Relaxed structures: K2BaIrO4

Biaxial strain was applied to K2BaIrO4 in the (001) plane. Positive strain is tensile. The atoms and the rest of the lattice relaxed, so that the only stress is the imposed one.

K2BaIrO4 (I-4m2), spin-polarized, relaxed in PBEsol (Quantum ESPRESSO):
{"group": "I-4m2", "cell": {"a": 6.278, "c": 6.991}, "sites": [["Ba", "2b", 0, 0, 0.5], ["Ir", "2d", 0, 0.5, 0.75], ["K", "2a", 0, 0, 0], ["K", "2c", 0, 0.5, 0.25], ["O", "8h", 0.2145, 0.2855, 0.75]]}

K2BaIrO4 (I-4m2), spin-polarized, relaxed in r2SCAN (VASP):
{"group": "I-4m2", "cell": {"a": 6.326, "c": 7.035}, "sites": [["Ba", "2b", 0, 0, 0.5], ["Ir", "2d", 0, 0.5, 0.75], ["K", "2a", 0, 0, 0], ["K", "2c", 0, 0.5, 0.25], ["O", "8h", 0.2138, 0.2862, 0.75]]}

K2BaIrO4 (I-4m2), -2% biaxial strain in the (001) plane, spin-polarized, relaxed in HSE06 (VASP):
{"group": "I-4m2", "cell": {"a": 6.2, "c": 7.195}, "sites": [["Ba", "2b", 0, 0, 0.5], ["Ir", "2d", 0, 0.5, 0.75], ["K", "2a", 0, 0, 0], ["K", "2c", 0, 0.5, 0.25], ["O", "8h", 0.2159, 0.2841, 0.75]]}

K2BaIrO4 (I-4m2), -2% biaxial strain in the (001) plane, spin-polarized, relaxed in PBEsol (Quantum ESPRESSO):
{"group": "I-4m2", "cell": {"a": 6.153, "c": 7.086}, "sites": [["Ba", "2b", 0, 0, 0.5], ["Ir", "2d", 0, 0.5, 0.75], ["K", "2a", 0, 0, 0], ["K", "2c", 0, 0.5, 0.25], ["O", "8h", 0.2177, 0.2823, 0.75]]}

K2BaIrO4 (I-4m2), -2% biaxial strain in the (001) plane, spin-polarized, relaxed in r2SCAN (VASP):
{"group": "I-4m2", "cell": {"a": 6.199, "c": 7.13}, "sites": [["Ba", "2b", 0, 0, 0.5], ["Ir", "2d", 0, 0.5, 0.75], ["K", "2a", 0, 0, 0], ["K", "2c", 0, 0.5, 0.25], ["O", "8h", 0.217, 0.283, 0.75]]}

K2BaIrO4 (I-4m2), -1% biaxial strain in the (001) plane, spin-polarized, relaxed in HSE06 (VASP):
{"group": "I-4m2", "cell": {"a": 6.263, "c": 7.148}, "sites": [["Ba", "2b", 0, 0, 0.5], ["Ir", "2d", 0, 0.5, 0.75], ["K", "2a", 0, 0, 0], ["K", "2c", 0, 0.5, 0.25], ["O", "8h", 0.2143, 0.2857, 0.75]]}

K2BaIrO4 (I-4m2), -1% biaxial strain in the (001) plane, spin-polarized, relaxed in PBEsol (Quantum ESPRESSO):
{"group": "I-4m2", "cell": {"a": 6.215, "c": 7.037}, "sites": [["Ba", "2b", 0, 0, 0.5], ["Ir", "2d", 0, 0.5, 0.75], ["K", "2a", 0, 0, 0], ["K", "2c", 0, 0.5, 0.25], ["O", "8h", 0.2161, 0.2839, 0.75]]}

K2BaIrO4 (I-4m2), -1% biaxial strain in the (001) plane, spin-polarized, relaxed in r2SCAN (VASP):
{"group": "I-4m2", "cell": {"a": 6.263, "c": 7.081}, "sites": [["Ba", "2b", 0, 0, 0.5], ["Ir", "2d", 0, 0.5, 0.75], ["K", "2a", 0, 0, 0], ["K", "2c", 0, 0.5, 0.25], ["O", "8h", 0.2154, 0.2846, 0.75]]}

K2BaIrO4 (I-4m2), +1% biaxial strain in the (001) plane, spin-polarized, relaxed in HSE06 (VASP):
{"group": "I-4m2", "cell": {"a": 6.39, "c": 7.067}, "sites": [["Ba", "2b", 0, 0, 0.5], ["Ir", "2d", 0, 0.5, 0.75], ["K", "2a", 0, 0, 0], ["K", "2c", 0, 0.5, 0.25], ["O", "8h", 0.211, 0.289, 0.75]]}

K2BaIrO4 (I-4m2), +1% biaxial strain in the (001) plane, spin-polarized, relaxed in PBEsol (Quantum ESPRESSO):
{"group": "I-4m2", "cell": {"a": 6.341, "c": 6.947}, "sites": [["Ba", "2b", 0, 0, 0.5], ["Ir", "2d", 0, 0.5, 0.75], ["K", "2a", 0, 0, 0], ["K", "2c", 0, 0.5, 0.25], ["O", "8h", 0.2128, 0.2872, 0.75]]}

K2BaIrO4 (I-4m2), +1% biaxial strain in the (001) plane, spin-polarized, relaxed in r2SCAN (VASP):
{"group": "I-4m2", "cell": {"a": 6.389, "c": 6.992}, "sites": [["Ba", "2b", 0, 0, 0.5], ["Ir", "2d", 0, 0.5, 0.75], ["K", "2a", 0, 0, 0], ["K", "2c", 0, 0.5, 0.25], ["O", "8h", 0.2122, 0.2878, 0.75]]}

K2BaIrO4 (I-4m2), +2% biaxial strain in the (001) plane, spin-polarized, relaxed in HSE06 (VASP):
{"group": "I-4m2", "cell": {"a": 6.453, "c": 7.028}, "sites": [["Ba", "2b", 0, 0, 0.5], ["Ir", "2d", 0, 0.5, 0.75], ["K", "2a", 0, 0, 0], ["K", "2c", 0, 0.5, 0.25], ["O", "8h", 0.2094, 0.2906, 0.75]]}

K2BaIrO4 (I-4m2), +2% biaxial strain in the (001) plane, spin-polarized, relaxed in PBEsol (Quantum ESPRESSO):
{"group": "I-4m2", "cell": {"a": 6.404, "c": 6.907}, "sites": [["Ba", "2b", 0, 0, 0.5], ["Ir", "2d", 0, 0.5, 0.75], ["K", "2a", 0, 0, 0], ["K", "2c", 0, 0.5, 0.25], ["O", "8h", 0.2112, 0.2888, 0.75]]}

K2BaIrO4 (I-4m2), +2% biaxial strain in the (001) plane, spin-polarized, relaxed in r2SCAN (VASP):
{"group": "I-4m2", "cell": {"a": 6.452, "c": 6.952}, "sites": [["Ba", "2b", 0, 0, 0.5], ["Ir", "2d", 0, 0.5, 0.75], ["K", "2a", 0, 0, 0], ["K", "2c", 0, 0.5, 0.25], ["O", "8h", 0.2106, 0.2894, 0.75]]}

K2BaIrO4 (I-4m2), +2% biaxial strain in the (001) plane, other dimensions held, spin-polarized, relaxed in HSE06 (VASP):
{"group": "P-4m2", "cell": {"a": 6.453, "c": 7.105}, "sites": [["Ba", "2g", 0, 0.5, 0.75], ["Ir", "1a", 0, 0, 0], ["Ir", "1c", 0.5, 0.5, 0.5], ["K", "1b", 0.5, 0.5, 0], ["K", "1d", 0, 0, 0.5], ["K", "2g", 0, 0.5, 0.2501], ["O", "4h", 0.2094, 0.2094, 0], ["O", "4i", 0.2906, 0.2906, 0.5]]}

K2BaIrO4 (I-4m2), +2% biaxial strain in the (001) plane, other dimensions held, spin-polarized, relaxed in PBEsol (Quantum ESPRESSO):
{"group": "I-4m2", "cell": {"a": 6.404, "c": 6.991}, "sites": [["Ba", "2b", 0, 0, 0.5], ["Ir", "2d", 0, 0.5, 0.75], ["K", "2a", 0, 0, 0], ["K", "2c", 0, 0.5, 0.25], ["O", "8h", 0.2112, 0.2888, 0.75]]}

K2BaIrO4 (I-4m2), +2% biaxial strain in the (001) plane, other dimensions held, spin-polarized, relaxed in r2SCAN (VASP):
{"group": "I-4m2", "cell": {"a": 6.452, "c": 7.035}, "sites": [["Ba", "2b", 0, 0, 0.5], ["Ir", "2d", 0, 0.5, 0.75], ["K", "2a", 0, 0, 0], ["K", "2c", 0, 0.5, 0.25], ["O", "8h", 0.2106, 0.2894, 0.75]]}
